Trigonal V2Pd2C from first principles

The starting structure is a calculated one, made by putting other elements into a structure from the Materials Project or the Crystallography Open Database and relaxing it with the learned potential PET-OMat.

Our DFT code relaxed the cell in r2SCAN, with our DFT code's soft PAW datasets, plane waves to 500 eV, Gaussian smearing of 0.1 eV. That geometry also served for the hybrid HSE06 (our DFT code). A copy was also relaxed with PBEsol (our DFT code) and the machine-learned potential PET-MAD-S 1.6.

Computing times, on virtual CPUs of a shared Intel Xeon server
Method | k-points | One run
r2SCAN (our DFT code) | 14×14×14 | 2.5 min on 1 CPU
r2SCAN (VASP) | 14×14×14 | not given
PBEsol (our DFT code) | 14×14×14 | 2.2 min on 1 CPU
r2SCAN (our DFT code, second run) | 14×14×14 | 72 s on 1 CPU
HSE06 (our DFT code) | 13×13×13 | 56 s on 16 CPUs
HSE12s (our DFT code) | 13×13×13 | 1.9 min on 16 CPUs
PET-MAD-S 1.6 | n/a | under 1 s on 1 CPU
One run is the wall time to compute the 5-atom cell from scratch, at fixed geometry with those k-points, plus any analysis of its bands, orbitals and charges, which differs between methods.

The formation energy's elemental references include diamond-cubic C. HSE06 tends to make a metal's bands too wide and its moments too large, so a GGA is often nearer to measurement. The density of states is a broadened average over interpolated bands, and can be 20% or more from the value at the Fermi level itself.

Property | r2SCAN | HSE06 | PBEsol | PET-MAD-S 1.6
Formation energy (eV/atom) | −0.448 | n/a | −0.436 | −0.450
Volume per atom (Å³) | 12.36 | n/a | 12.10 | 12.39
Bulk modulus (GPa) | n/a | n/a | 215 | 184
Density of states at E_F (states/eV per atom) | 0.98 | 0.70 | 1.00 | n/a
Shear modulus (GPa) | n/a | n/a | 83 | 73
Debye temperature from elasticity (K) | n/a | n/a | 443 | 416
Highest phonon at Γ (cm⁻¹) | n/a | n/a | 751 | 702

It has no band gap in r2SCAN, and the states at the Fermi level are mainly V d and Pd d. It has none in HSE06 or HSE12s either.

At 0 K, PBEsol finds no imaginary vibration at the zone centre.

data_V2Pd2C
_symmetry_space_group_name_H-M 'R-3m'
_symmetry_Int_Tables_number 166
_cell_length_a 2.854
_cell_length_b 2.854
_cell_length_c 26.275
_cell_angle_alpha 90
_cell_angle_beta 90
_cell_angle_gamma 120
loop_
_atom_site_label
_atom_site_fract_x
_atom_site_fract_y
_atom_site_fract_z
C1 0 0 0
V1 0 0 0.3762
Pd1 0 0 0.1227